Relaxed structures from a DFT study of interstitial As in MgO (Fm-3m)

They can include metastable forms and reference structures, such as a clean host or a free molecule. Learned potentials proposed many of the starting structures, and made any amorphous part.

A periodic cell (AsMg80O80, charge -1), relaxed in r2SCAN:
161
Lattice="-4.204 8.408 8.408 -8.408 8.408 -4.204 -4.204 -8.408 8.408" pbc="T T T"
O -8.421 8.322 -2.191
Mg -8.419 6.274 -2.132
O -6.302 6.309 -2.091
Mg -2.152 2.104 -0.055
O -4.228 2.108 -0.035
Mg -8.408 4.199 0
O -6.301 4.195 -0.004
Mg -4.193 4.204 -0.001
O -8.398 6.249 -0.01
Mg -6.271 6.271 0.011
Mg -8.363 8.216 -0.028
O -9.247 9.669 0.849
O -2.188 2.087 2.005
Mg -10.432 8.489 2.02
O -4.26 -0.005 2.053
Mg -2.141 -0.037 2.087
O -10.496 2.106 2.095
Mg -8.398 2.109 2.098
O -6.312 2.107 2.084
Mg -4.235 2.096 2.061
Mg -10.509 4.212 2.097
O -8.402 4.19 2.101
Mg -6.297 4.198 2.102
O -4.201 4.197 2.094
O -10.508 6.295 2.092
Mg -8.396 6.254 2.144
O -6.262 6.252 2.112
Mg -6.296 8.369 2.142
Mg -10.553 12.629 2.138
O -8.267 8.189 2.309
Mg -8.369 10.563 2.293
O -10.728 10.657 2.306
O -2.316 -0.203 4.061
O -4.266 -2.153 4.194
Mg -6.318 -2.112 4.205
Mg -2.147 -2.146 4.189
O -10.506 0.003 4.193
Mg -8.406 0.013 4.218
O -6.321 -0.001 4.196
Mg -4.257 -0.038 4.183
Mg -10.47 2.112 4.172
O -8.377 2.105 4.179
Mg -6.309 2.105 4.192
O -4.263 2.114 4.183
Mg -2.295 2.135 4.167
O -10.504 4.208 4.18
Mg -8.409 4.2 4.22
O -6.311 4.201 4.202
Mg -4.238 4.237 4.207
O -2.19 4.298 4.217
Mg -10.501 6.321 4.187
Mg -6.316 6.306 4.212
O -4.223 6.331 4.206
Mg -12.596 8.422 4.176
O -10.51 8.418 4.21
Mg -8.402 8.369 4.248
Mg -10.558 10.528 4.246
O -8.407 6.251 4.26
O -6.273 8.404 4.257
O -8.41 10.524 4.258
O -10.525 12.657 4.257
Mg -12.695 2.019 5.988
O -10.406 2.108 6.208
O -12.606 4.31 6.202
O -8.409 -4.193 6.315
Mg -6.304 -4.191 6.301
O -4.204 -4.197 6.295
Mg -8.407 -2.091 6.315
O -6.308 -2.098 6.305
Mg -4.189 -2.076 6.286
Mg -10.512 0.024 6.315
O -8.389 0.002 6.314
Mg -6.299 -0.003 6.303
O -4.221 0.011 6.292
Mg -8.373 2.107 6.278
O -6.309 2.103 6.303
Mg -4.255 2.119 6.337
Mg -10.528 4.192 6.32
O -8.39 4.198 6.315
Mg -6.315 4.214 6.308
O -4.26 4.244 6.31
Mg -12.603 6.347 6.26
O -10.511 6.332 6.301
Mg -8.416 6.294 6.312
O -6.314 6.311 6.313
Mg -4.218 6.305 6.302
O -12.616 8.424 6.302
Mg -10.515 8.415 6.296
O -8.412 8.411 6.312
Mg -6.308 8.402 6.308
Mg -12.626 10.515 6.313
O -10.525 10.519 6.312
Mg -8.422 10.517 6.302
O -12.618 12.607 6.312
Mg -10.516 12.624 6.315
As -12.425 2.296 8.219
O -4.207 -6.313 8.298
O -6.301 -4.203 8.387
Mg -4.192 -4.16 8.368
O -8.377 -2.126 8.409
Mg -6.288 -2.107 8.402
O -4.199 -2.069 8.372
O -10.418 -0.087 8.428
Mg -8.354 -0.054 8.417
O -6.293 -0.009 8.409
O -8.302 2.089 8.428
Mg -6.292 2.101 8.422
Mg -8.379 4.241 8.408
O -6.309 4.204 8.408
Mg -4.214 4.203 8.407
O -10.415 4.308 8.403
Mg -10.48 6.346 8.4
O -8.391 6.332 8.402
Mg -6.309 6.303 8.401
O -4.208 6.29 8.387
O -12.626 6.422 8.417
Mg -12.615 8.44 8.405
O -10.52 8.426 8.393
Mg -8.416 8.411 8.394
O -6.311 8.407 8.384
Mg -4.204 8.357 8.36
Mg -14.708 10.517 8.421
O -12.612 10.517 8.409
Mg -10.514 10.515 8.395
Mg -10.198 2.024 8.49
O -4.261 2.108 8.462
Mg -12.694 4.524 8.486
Mg -6.28 -4.208 10.511
Mg -8.397 -2.115 10.513
O -6.303 -2.085 10.509
O -8.386 -0.007 10.524
Mg -6.297 0.002 10.51
O -6.305 2.102 10.537
Mg -10.519 4.206 10.488
O -8.404 4.196 10.515
Mg -6.31 4.2 10.505
O -14.723 6.333 10.52
O -10.526 6.323 10.51
Mg -8.42 6.303 10.507
O -6.319 6.257 10.471
Mg -14.713 8.418 10.514
O -12.614 8.429 10.517
Mg -10.52 8.413 10.497
O -10.427 2.089 10.602
Mg -8.364 2.099 10.57
O -12.633 4.299 10.601
Mg -12.62 6.362 10.566
Mg -6.358 -2.048 12.614
Mg -8.413 0.004 12.624
O -6.313 0.02 12.619
Mg -10.489 2.097 12.647
O -8.387 2.107 12.64
O -10.526 4.199 12.621
Mg -8.428 4.205 12.612
O -6.311 4.193 12.611
Mg -14.719 6.318 12.629
O -12.615 6.339 12.64
Mg -12.627 4.243 12.651
O -8.401 -0.004 14.711
O -10.516 2.108 14.709
Mg -8.402 2.107 14.695

A periodic cell (AsMg80O80, charge +1), relaxed in r2SCAN:
161
Lattice="-4.204 8.408 8.408 -8.408 8.408 -4.204 -4.204 -8.408 8.408" pbc="T T T"
O -8.528 8.176 -2.214
Mg -8.413 6.21 -2.109
O -6.272 6.25 -2.079
Mg -2.289 1.995 -0.189
O -4.258 2.088 -0.036
Mg -8.397 4.177 0.007
O -6.299 4.18 0.009
Mg -4.215 4.177 0.011
Mg -6.265 6.238 0.043
O -8.39 6.251 0.023
O -10.474 8.405 -0.004
Mg -8.373 8.226 0.165
O -4.223 -0.017 2.097
Mg -2.147 -0.017 2.089
O -10.49 2.1 2.094
Mg -8.395 2.09 2.11
O -6.311 2.09 2.103
Mg -4.271 2.093 2.102
O -2.298 2.114 2.082
Mg -10.476 4.204 2.068
O -8.401 4.188 2.112
Mg -6.319 4.189 2.123
O -4.256 4.225 2.113
O -10.497 6.312 2.093
Mg -8.399 6.26 2.147
O -6.309 6.272 2.144
Mg -10.512 8.417 2.109
O -8.394 8.384 2.143
O -10.536 10.509 2.129
Mg -10.511 12.61 2.114
Mg -6.273 8.369 2.159
Mg -8.424 10.519 2.184
Mg -12.507 4.393 4.014
Mg -6.299 -2.106 4.201
O -4.198 -2.096 4.192
Mg -2.102 -2.118 4.192
Mg -8.388 -0.003 4.21
O -6.298 -0.013 4.213
Mg -4.204 0.001 4.194
Mg -10.494 2.108 4.168
O -8.377 2.091 4.195
Mg -6.302 2.092 4.21
O -4.221 2.099 4.213
Mg -2.152 2.114 4.213
O -10.506 4.236 4.174
Mg -8.401 4.191 4.223
O -6.309 4.191 4.223
Mg -4.239 4.205 4.239
O -2.138 4.24 4.21
Mg -10.48 6.341 4.203
O -8.402 6.299 4.219
Mg -6.305 6.286 4.226
O -4.205 6.303 4.219
Mg -12.603 8.425 4.2
O -10.504 8.413 4.206
Mg -8.404 8.397 4.218
O -6.3 8.394 4.216
O -12.614 10.505 4.211
Mg -10.527 10.509 4.207
O -8.415 10.507 4.211
Mg -12.609 12.597 4.2
O -10.502 12.604 4.218
O -10.504 -0.007 4.253
O -4.189 -4.173 6.247
O -10.28 2.22 6.193
O -8.379 -4.227 6.324
Mg -6.287 -4.219 6.277
Mg -8.355 -2.153 6.32
O -6.281 -2.131 6.322
Mg -4.187 -2.06 6.257
O -8.353 -0.034 6.331
Mg -6.282 -0.011 6.312
O -4.196 0.005 6.293
Mg -8.316 2.105 6.308
O -6.287 2.092 6.317
Mg -4.206 2.1 6.314
Mg -10.499 4.246 6.301
O -8.38 4.219 6.318
Mg -6.299 4.205 6.321
O -4.205 4.196 6.313
O -12.629 4.399 6.29
O -10.5 6.321 6.309
Mg -8.401 6.3 6.315
O -6.301 6.298 6.314
Mg -4.199 6.293 6.316
Mg -12.607 6.373 6.316
O -12.607 8.417 6.313
Mg -10.509 8.407 6.309
O -8.411 8.401 6.303
Mg -6.306 8.371 6.278
Mg -12.608 10.504 6.312
O -10.517 10.502 6.3
Mg -8.45 10.497 6.264
O -12.606 12.587 6.31
Mg -10.502 12.587 6.311
Mg -10.334 -0.177 6.354
As -12.025 1.516 6.904
O -4.214 -6.295 8.214
O -8.347 -2.164 8.424
Mg -6.279 -2.091 8.419
O -4.19 -2.046 8.374
O -6.284 -0.006 8.419
O -8.357 2.082 8.438
Mg -6.285 2.097 8.424
O -10.512 4.163 8.413
Mg -8.393 4.205 8.411
O -6.3 4.192 8.416
Mg -12.627 4.251 8.424
Mg -14.717 6.341 8.449
O -12.614 6.321 8.429
Mg -10.515 6.298 8.416
O -8.416 6.292 8.412
Mg -6.303 6.291 8.413
O -4.198 6.272 8.395
O -14.702 8.413 8.43
Mg -12.607 8.408 8.428
O -10.518 8.397 8.412
Mg -8.447 8.37 8.403
O -6.339 8.4 8.376
Mg -4.21 8.391 8.372
Mg -14.691 10.504 8.417
O -12.602 10.5 8.416
Mg -10.526 10.495 8.404
O -14.703 12.603 8.404
O -6.208 -4.301 8.494
O -10.36 -0.153 8.544
Mg -8.342 -0.043 8.454
Mg -10.331 2.063 8.578
O -12.749 2.232 8.631
Mg -4.909 -5.601 9.801
Mg -8.44 -2.073 10.535
O -6.329 -2.049 10.524
Mg -6.293 0.012 10.534
O -6.291 2.097 10.527
O -12.614 4.226 10.543
Mg -10.517 4.207 10.524
O -8.412 4.188 10.512
Mg -6.307 4.189 10.511
O -14.709 6.31 10.53
Mg -12.609 6.307 10.531
O -10.51 6.295 10.513
Mg -8.413 6.292 10.508
O -6.327 6.27 10.511
Mg -14.703 8.406 10.527
O -12.608 8.4 10.529
Mg -10.515 8.392 10.516
Mg -6.491 -4.016 10.614
O -8.377 0.001 10.554
O -10.492 2.084 10.553
Mg -8.363 2.094 10.556
Mg -8.393 -0.01 12.631
Mg -10.506 2.094 12.61
O -8.395 2.099 12.616
Mg -12.609 4.21 12.619
O -10.504 4.201 12.611
Mg -8.399 4.209 12.594
Mg -14.712 6.286 12.616
O -12.602 6.303 12.636
O -8.401 -0.016 14.707
O -10.536 2.092 14.66
Mg -8.396 2.096 14.652

A periodic cell (AsMg80O80, charge +3), relaxed in r2SCAN:
161
Lattice="-4.204 8.408 8.408 -8.408 8.408 -4.204 -4.204 -8.408 8.408" pbc="T T T"
Mg -8.405 6.22 -2.101
O -6.292 6.277 -2.095
O -8.404 8.232 -2.102
Mg -9.31 9.606 -1.201
O -10.439 8.48 -0.078
O -4.224 2.099 -0.012
Mg -2.195 2.111 -0.014
Mg -8.399 4.176 -0.006
O -6.298 4.191 -0.002
Mg -4.214 4.204 -0.013
O -8.394 6.241 0.027
Mg -6.26 6.244 0.003
Mg -8.235 8.163 0.243
Mg -2.346 -0.247 1.93
O -4.271 -0.032 2.082
O -10.492 2.109 2.057
Mg -8.369 2.099 2.054
O -6.314 2.098 2.093
Mg -4.282 2.102 2.094
O -2.273 2.108 2.099
Mg -10.483 4.226 2.054
O -8.399 4.193 2.102
Mg -6.307 4.206 2.094
O -4.226 4.218 2.099
O -10.498 6.333 2.074
O -6.302 6.317 2.098
Mg -10.506 8.421 2.131
Mg -8.395 6.254 2.155
O -8.392 8.383 2.167
O -10.537 10.526 2.164
Mg -8.41 10.51 2.187
Mg -10.513 12.655 2.166
Mg -10.333 2.116 4.024
Mg -6.314 -2.101 4.202
O -4.191 -2.08 4.179
Mg -2.098 -2.136 4.189
O -10.523 0.039 4.221
Mg -8.393 -0.012 4.202
O -6.315 -0.003 4.202
Mg -4.244 0.007 4.191
O -8.37 2.108 4.193
Mg -6.313 2.105 4.198
O -4.265 2.117 4.224
O -12.462 2.252 4.166
O -10.485 4.236 4.174
Mg -8.367 4.222 4.189
O -6.306 4.219 4.199
Mg -4.259 4.253 4.202
O -8.395 6.311 4.217
Mg -6.296 6.321 4.209
O -4.195 6.317 4.202
Mg -10.485 6.356 4.181
O -10.503 8.423 4.204
Mg -8.394 8.415 4.231
O -6.284 8.416 4.226
Mg -10.517 10.518 4.231
O -8.396 10.514 4.227
Mg -12.611 12.597 4.209
O -10.506 12.615 4.22
Mg -12.599 16.713 4.193
Mg -2.344 2.277 4.444
As -12.231 2.487 5.922
O -10.475 2.252 6.159
O -12.466 4.244 6.156
O -8.391 -4.206 6.314
Mg -6.307 -4.195 6.287
O -4.187 -4.179 6.258
Mg -8.394 -2.113 6.304
O -6.297 -2.095 6.303
Mg -4.198 -2.05 6.253
Mg -10.496 -0.104 6.301
O -8.435 0.025 6.302
Mg -6.308 -0.001 6.301
O -4.189 0.02 6.278
Mg -8.325 2.112 6.298
O -6.307 2.102 6.311
O -8.367 4.219 6.299
Mg -6.29 4.21 6.3
O -4.195 4.205 6.297
Mg -10.334 4.387 6.289
O -6.286 6.317 6.306
Mg -4.193 6.304 6.298
Mg -12.601 6.404 6.287
O -10.496 6.354 6.295
Mg -8.363 6.35 6.301
O -12.617 8.425 6.297
Mg -10.511 8.435 6.295
O -8.393 8.422 6.309
Mg -6.285 8.421 6.304
Mg -12.615 10.51 6.301
O -10.508 10.512 6.303
Mg -8.411 10.519 6.299
O -12.614 12.594 6.305
Mg -10.503 12.596 6.305
Mg -4.261 2.107 6.362
Mg -4.186 -4.018 8.225
O -6.26 -4.214 8.42
O -8.397 -2.104 8.404
Mg -6.312 -2.077 8.398
O -4.191 -2.05 8.383
O -10.499 0.014 8.394
Mg -8.401 0.003 8.404
O -6.311 0.007 8.397
Mg -4.205 0.026 8.399
O -8.442 2.105 8.381
Mg -6.312 2.1 8.418
O -4.216 2.103 8.415
O -14.699 4.219 8.392
O -10.53 4.189 8.365
Mg -8.398 4.197 8.412
O -6.309 4.187 8.397
Mg -6.303 6.242 8.366
Mg -14.708 6.317 8.4
O -12.611 6.279 8.377
Mg -10.521 6.322 8.409
O -8.41 6.305 8.398
O -4.201 6.276 8.399
Mg -12.616 8.414 8.399
O -10.529 8.406 8.397
Mg -8.471 8.408 8.364
O -6.285 8.422 8.4
O -12.609 10.505 8.395
Mg -10.518 10.51 8.389
Mg -10.502 2.108 8.51
Mg -12.607 4.218 8.509
O -12.613 2.105 8.582
Mg -6.402 -4.187 10.498
Mg -8.408 -2.089 10.505
O -6.277 -2.124 10.497
O -8.4 -0.001 10.505
Mg -6.308 0.009 10.502
O -10.504 2.097 10.54
Mg -8.402 2.1 10.518
O -6.317 2.097 10.5
O -12.619 4.213 10.541
Mg -10.518 4.2 10.534
O -8.429 4.189 10.497
Mg -6.312 4.173 10.501
Mg -8.473 6.246 10.499
O -6.338 6.238 10.49
O -14.71 6.314 10.514
Mg -12.614 6.314 10.521
O -10.532 6.289 10.501
Mg -14.706 8.399 10.489
O -12.62 8.406 10.507
Mg -10.539 8.397 10.501
Mg -10.463 -0.001 10.574
Mg -8.39 0.001 12.612
O -6.302 -0.006 12.603
Mg -10.5 2.109 12.625
O -8.399 2.102 12.598
Mg -6.293 2.099 12.585
Mg -12.606 4.21 12.632
O -10.503 4.21 12.616
Mg -8.403 4.209 12.59
O -6.303 4.2 12.596
Mg -14.703 6.289 12.617
O -12.616 6.314 12.621
Mg -8.384 2.118 14.622
O -8.39 0.029 14.743
O -10.469 2.114 14.744

A periodic cell (AsMg80O80, charge +5), relaxed in r2SCAN:
161
Lattice="-4.204 8.408 8.408 -8.408 8.408 -4.204 -4.204 -8.408 8.408" pbc="T T T"
O -4.197 4.194 -2.084
Mg -8.399 6.148 -2.108
O -6.331 6.31 -2.085
O -8.361 8.656 -2.13
Mg -9.589 9.32 -0.893
Mg -2.162 2.109 -0.076
O -4.187 2.084 0.032
Mg -8.413 4.152 0.003
O -6.296 4.175 0.005
Mg -4.198 4.187 -0.007
O -8.397 6.247 -0.021
Mg -6.215 6.199 -0.004
Mg -8.045 8.072 0.313
Mg -2.417 -0.318 1.767
O -4.256 0.011 2.083
O -10.537 2.098 2.103
Mg -8.407 2.092 2.081
O -6.345 2.095 2.101
Mg -4.353 2.103 2.089
O -1.847 2.137 2.071
Mg -10.512 4.194 2.085
O -8.422 4.182 2.11
Mg -6.334 4.195 2.096
O -4.196 4.175 2.108
O -10.508 6.285 2.113
O -6.323 6.316 2.083
O -8.399 8.423 2.139
O -10.489 10.52 2.138
Mg -8.427 6.218 2.181
Mg -10.539 8.379 2.155
Mg -8.407 10.513 2.247
Mg -10.505 12.697 2.199
Mg -10.409 2.102 4.102
Mg -2.131 -2.175 4.22
Mg -6.323 -2.118 4.207
O -4.223 -2.125 4.185
O -10.53 0.025 4.233
Mg -8.396 -0.014 4.201
O -6.318 -0.007 4.201
Mg -4.272 -0.032 4.219
O -8.415 2.098 4.233
Mg -6.333 2.095 4.199
O -4.25 2.114 4.172
O -10.528 4.182 4.224
Mg -8.4 4.198 4.207
O -6.325 4.208 4.195
Mg -4.299 4.292 4.193
O -12.61 6.304 4.224
Mg -10.511 6.317 4.206
O -8.415 6.297 4.22
Mg -6.319 6.315 4.207
O -4.213 6.322 4.193
O -10.512 8.406 4.207
Mg -8.413 8.4 4.238
O -6.301 8.41 4.217
O -12.612 10.504 4.21
Mg -10.521 10.506 4.245
O -8.407 10.507 4.24
Mg -12.608 12.58 4.209
O -10.51 12.617 4.228
O -12.616 14.716 4.232
O -2.217 -0.119 4.293
O -12.571 2.133 4.383
Mg -2.425 2.462 4.512
As -12.449 2.26 6.151
Mg -6.309 -4.201 6.291
O -4.204 -4.231 6.302
Mg -8.383 -2.123 6.307
O -6.3 -2.113 6.309
Mg -4.211 -2.094 6.285
Mg -10.424 -0.074 6.296
O -8.413 0.019 6.305
Mg -6.305 -0.019 6.308
O -4.214 0.003 6.31
O -10.679 2.138 6.271
Mg -8.293 2.097 6.309
O -6.293 2.098 6.302
O -12.572 4.029 6.267
O -8.407 4.182 6.308
Mg -6.299 4.195 6.294
O -4.181 4.191 6.286
Mg -10.408 4.308 6.301
O -10.531 6.307 6.307
Mg -8.393 6.318 6.301
O -6.294 6.294 6.295
Mg -4.198 6.305 6.288
Mg -12.613 6.433 6.302
O -12.618 8.431 6.302
Mg -10.525 8.422 6.295
O -8.411 8.406 6.303
Mg -6.305 8.402 6.278
Mg -12.618 10.5 6.308
O -10.504 10.5 6.317
Mg -8.418 10.51 6.3
O -12.611 12.569 6.307
Mg -10.501 12.575 6.311
Mg -4.276 2.083 6.384
O -12.562 2.151 8.157
Mg -4.197 -4.103 8.302
Mg -6.298 6.209 8.327
Mg -4.185 8.335 8.332
Mg -8.504 8.407 8.328
O -6.283 8.417 8.345
O -6.271 -4.233 8.431
O -8.386 -2.123 8.41
Mg -6.304 -2.089 8.398
O -10.431 0.011 8.391
Mg -8.367 -0.011 8.414
O -6.305 -0.002 8.404
Mg -4.214 0.008 8.41
O -8.419 2.101 8.376
Mg -6.303 2.092 8.424
O -10.53 4.185 8.377
Mg -8.396 4.197 8.409
O -6.301 4.181 8.392
O -14.698 4.282 8.387
O -12.615 6.298 8.379
Mg -10.52 6.318 8.41
O -8.398 6.311 8.414
Mg -12.622 8.422 8.409
O -10.533 8.404 8.401
O -12.625 10.5 8.411
Mg -10.542 10.502 8.396
Mg -10.43 2.114 8.477
Mg -12.599 4.288 8.476
Mg -6.371 -4.123 10.493
Mg -8.405 -2.085 10.504
O -6.277 -2.11 10.502
O -8.396 -0.001 10.51
Mg -6.307 0.015 10.508
O -10.548 2.087 10.497
Mg -8.391 2.098 10.514
O -6.316 2.093 10.501
O -12.629 4.173 10.501
Mg -10.523 4.194 10.524
O -8.427 4.181 10.492
Mg -6.315 4.154 10.504
Mg -8.498 6.217 10.515
O -14.718 6.322 10.525
Mg -12.617 6.323 10.525
O -10.539 6.288 10.5
O -6.287 6.251 10.491
Mg -14.705 8.404 10.496
O -12.629 8.406 10.516
Mg -10.556 8.393 10.504
Mg -10.425 0.002 10.601
Mg -6.31 -2.06 12.613
Mg -8.39 -0.001 12.61
O -6.308 0.002 12.611
Mg -10.512 2.105 12.626
O -8.417 2.096 12.581
Mg -6.301 2.094 12.591
Mg -12.61 4.208 12.645
O -10.521 4.19 12.609
Mg -8.42 4.192 12.596
O -6.315 4.188 12.606
Mg -14.704 6.303 12.627
O -12.623 6.301 12.624
Mg -8.402 2.101 14.587
O -8.4 0.026 14.725
O -10.475 2.102 14.729

A periodic cell (AsMg80O80, charge -2, atomic moments summing to 0.9 μB), relaxed in r2SCAN:
161
Lattice="-4.204 8.408 8.408 -8.408 8.408 -4.204 -4.204 -8.408 8.408" pbc="T T T"
O -4.21 4.203 -2.094
Mg -8.449 6.295 -2.07
O -6.311 6.286 -2.027
O -8.432 8.387 -2.038
O -4.202 2.092 -0.002
Mg -2.158 2.079 0.04
Mg -8.42 4.111 0.008
O -6.277 4.193 0
Mg -4.202 4.196 -0.001
O -8.424 6.27 0.008
Mg -6.325 6.275 0.012
Mg -8.425 8.378 0.018
Mg -6.228 0 2.108
O -4.189 -0.016 2.116
Mg -2.104 -0.019 2.106
O -6.197 2.117 2.12
Mg -4.185 2.102 2.127
O -2.154 2.069 2.145
Mg -10.512 3.969 2.101
O -8.328 4.214 2.128
Mg -6.267 4.215 2.102
O -4.194 4.203 2.092
O -10.511 6.255 2.1
Mg -8.426 6.256 2.089
O -6.323 6.3 2.072
Mg -10.51 8.369 2.099
O -8.419 8.379 2.092
Mg -6.311 8.384 2.094
O -10.509 10.471 2.1
Mg -8.398 10.485 2.092
Mg -10.51 12.495 2.097
Mg -8.147 2.102 2.163
O -11.167 2.117 2.756
O -2.101 4.13 4.133
O -4.306 6.301 4.097
Mg -6.277 -2.111 4.241
O -4.205 -2.117 4.213
Mg -2.11 -2.15 4.219
Mg -12.594 0.032 4.182
Mg -8.418 -0.032 4.206
O -6.267 -0.006 4.232
Mg -4.191 -0.023 4.219
O -2.11 -0.031 4.222
O -8.375 2.099 4.244
Mg -6.266 2.091 4.245
O -4.2 2.079 4.228
Mg -2.115 2.075 4.204
Mg -12.604 4.12 4.196
Mg -8.405 4.192 4.207
O -6.305 4.188 4.209
Mg -4.185 4.228 4.222
O -12.596 6.27 4.193
Mg -10.503 6.258 4.183
O -8.409 6.292 4.192
Mg -6.337 6.297 4.162
Mg -12.595 8.379 4.182
O -10.502 8.377 4.18
Mg -8.421 8.387 4.183
O -6.349 8.402 4.169
Mg -10.494 10.485 4.198
O -8.409 10.49 4.174
Mg -12.594 12.641 4.181
O -10.486 4.207 4.274
O -10.508 12.539 4.272
O -10.49 0.054 4.418
Mg -10.481 2.09 4.458
O -12.587 8.387 6.238
Mg -12.557 10.498 6.231
Mg -6.341 -4.195 6.301
O -4.276 -4.202 6.281
Mg -4.185 -2.152 6.314
Mg -8.385 -2.106 6.338
O -6.286 -2.11 6.333
O -8.392 -0.006 6.349
Mg -6.301 -0.025 6.31
O -4.193 -0.028 6.311
Mg -8.388 2.081 6.339
O -6.311 2.072 6.317
Mg -4.212 2.077 6.311
O -4.281 4.127 6.307
O -12.61 4.2 6.321
Mg -10.516 4.213 6.341
O -8.406 4.184 6.316
Mg -6.324 4.18 6.303
Mg -12.571 6.296 6.271
O -10.478 6.298 6.283
Mg -8.421 6.287 6.292
O -6.381 6.287 6.295
Mg -4.41 6.345 6.304
Mg -10.504 8.391 6.293
O -8.424 8.392 6.287
Mg -6.39 8.408 6.295
O -10.452 10.478 6.255
Mg -8.423 10.512 6.275
O -12.615 12.609 6.284
Mg -10.514 12.58 6.323
Mg -10.525 -0.004 6.391
Mg -12.664 2.085 6.371
O -10.509 2.118 6.415
O -12.398 10.492 8.188
O -12.508 6.319 8.31
O -6.329 -4.214 8.404
O -8.406 -2.111 8.407
Mg -6.287 -2.13 8.395
O -10.52 -0.015 8.43
Mg -8.407 -0.014 8.407
O -6.294 -0.015 8.384
O -12.623 2.079 8.427
Mg -10.523 2.102 8.431
O -8.409 2.092 8.405
Mg -6.293 2.102 8.377
O -4.192 2.079 8.382
Mg -12.628 4.229 8.425
O -10.497 4.203 8.418
Mg -8.409 4.195 8.405
O -6.321 4.203 8.392
Mg -10.48 6.311 8.379
O -8.409 6.289 8.406
Mg -6.335 6.313 8.431
Mg -12.611 8.449 8.407
O -10.452 8.39 8.396
Mg -8.408 8.393 8.406
O -6.363 8.392 8.415
Mg -10.447 10.489 8.363
O -4.308 6.318 8.502
O -4.4 -6.322 8.608
O -14.022 10.571 9.817
O -6.299 -2.119 10.437
Mg -6.29 -0.002 10.426
O -6.309 2.117 10.393
Mg -6.301 -4.237 10.49
Mg -8.429 -2.104 10.476
O -8.42 -0.004 10.467
O -10.505 2.073 10.493
Mg -8.432 2.084 10.469
O -12.532 4.129 10.504
Mg -10.491 4.181 10.508
O -8.413 4.185 10.492
Mg -6.3 4.217 10.467
Mg -12.413 6.338 10.502
O -10.44 6.291 10.516
Mg -8.397 6.289 10.52
O -6.34 6.3 10.526
As -14.719 6.446 10.514
O -12.415 8.474 10.532
Mg -14.677 8.805 10.476
Mg -6.356 2.101 12.344
Mg -6.289 -2.07 12.409
O -6.319 0.065 12.411
O -6.337 4.214 12.528
Mg -8.404 -0.031 12.612
Mg -10.546 2.091 12.57
O -8.44 2.098 12.568
Mg -12.63 4.228 12.591
O -10.508 4.189 12.603
Mg -8.412 4.192 12.604
O -12.51 6.301 12.716
Mg -14.726 6.338 12.818
O -8.621 0.055 14.682
O -10.615 2.119 14.694
Mg -8.66 2.091 14.666
